Crystal record: BaPt2Al2 (P4/nmm)

The starting structure is a calculated one from the Alexandria database (agm002328045).

How was it computed?
r2SCAN: meta-GGA DFT (our DFT code), gave the structure
HSE06: hybrid DFT (our DFT code), at the r2SCAN geometry
PBEsol: plane-wave DFT (GPAW), relaxed for itself
MACE-MPA-0: machine-learned potential, relaxed for itself

Computing times, on virtual CPUs of a shared AMD EPYC server
Method | k-points | One run
r2SCAN (our DFT code) | 8×8×3 | 72 s on 1 CPU
r2SCAN (VASP) | 8×8×3 | not given
PBEsol (GPAW) | 8×8×3 | not given
MS1 (VASP) | 8×8×3 | not given
r2SCAN+SOC (our DFT code) | 8×8×3 | 1.7 min on 2 CPUs
HSE06 (our DFT code) | 8×8×3 | 51 s on 6 CPUs
HSE03+SOC (our DFT code) | 8×8×3 | 2.5 min on 16 CPUs
MACE-MPA-0 | n/a | under 1 s on 1 CPU
One run is the wall time to compute the 10-atom cell from scratch, at fixed geometry with those k-points, plus any analysis of its bands, orbitals and charges, which differs between methods.

HSE06 tends to make a metal's bands too wide and its moments too large, so a GGA is often nearer to measurement. The density of states is a broadened average over interpolated bands, and can be 20% or more from the value at the Fermi level itself.

Where are the atoms?
The crystal is tetragonal (P4/nmm). Its primitive cell in extended XYZ format, in Å:
10
Lattice="4.4765 0 0 0 4.4765 0 0 0 10.4997" pbc="T T T"
Al 0 0 5.25
Al 2.238 2.238 5.25
Al 2.238 0 9.311
Al 0 2.238 1.188
Ba 2.238 0 2.575
Ba 0 2.238 7.924
Pt 0 0 0
Pt 2.238 2.238 0
Pt 2.238 0 6.56
Pt 0 2.238 3.94

What does the calculation predict?
Property | Method and value
Formation energy (eV/atom) | r2SCAN gives −0.963, PBEsol gives −0.845, MACE-MPA-0 gives −0.896
Volume per atom (Å³) | r2SCAN gives 21.04, PBEsol gives 20.60, MACE-MPA-0 gives 21.53
Bulk modulus (GPa) | MACE-MPA-0 gives 77
Density of states at E_F (states/eV per atom) | r2SCAN gives 0.54, HSE06 gives 0.48, PBEsol gives 0.58
Highest phonon at Γ (cm⁻¹) | PBEsol gives 297, MACE-MPA-0 gives 273

It has no band gap in r2SCAN. It has none in HSE06 or HSE03+SOC either.

What is known of its stability?
At 0 K, PBEsol finds no imaginary vibration at the zone centre.